BaLaBi2Sb2 (Cm)

BaLaBi2Sb2 was modelled from BaCaBi2Sb2 (Cm; itself made from BaSb2 by substitution) by replacing Ca by La.

Structure relaxed by PBE in the program VASP. Also run on that structure: r2SCAN+D3(BJ) (VASP). Relaxed separately: the machine-learned potential PET-OMAD-S.

Computing times, on virtual CPUs of a shared server
Method | k-points | One run
PBE (VASP) | 10×10×4 | 3.6 min on 4 CPUs
r2SCAN+D3(BJ) (VASP) | 10×10×4 | 10 min on 4 CPUs
PET-OMAD-S | n/a | under 1 s on 1 CPU
One run is the wall time to compute the 6-atom cell from scratch, at fixed geometry with those k-points, plus any analysis of its bands, orbitals and charges, which differs between methods.

A machine-learned potential finds that this structure, once disturbed, distorts and gains at least 40 meV per atom. The density of states is a broadened average over interpolated bands, and can be 20% or more from the value at the Fermi level itself.

The crystal is monoclinic, Cm (No. 8), with a = 10.400 Å, b = 4.350 Å, c = 9.889 Å, β = 104.9°. Its sites are La 2a (0.9974, 0, 0.511); Sb 2a (0.6436, 0, 0.762), 2a (0.3457, 0, 0.698); Ba 2a (0.9997, 0, 0.990); Bi 2a (0.6613, 0, 0.309), 2a (0.3522, 0, 0.229).

Method | Formation energy (eV/atom) | Volume per atom (Å³) | Bulk modulus (GPa) | Density of states at E_F (states/eV per atom)
PBE | −0.606 | 36.03 | n/a | 0.63
PET-OMAD-S | −0.624 | 33.82 | 38 | n/a
r2SCAN+D3(BJ) | n/a | n/a | n/a | 0.56

It has no band gap in PBE.

At 0 K, PET-OMAD-S finds a vibration that is very soft or unstable.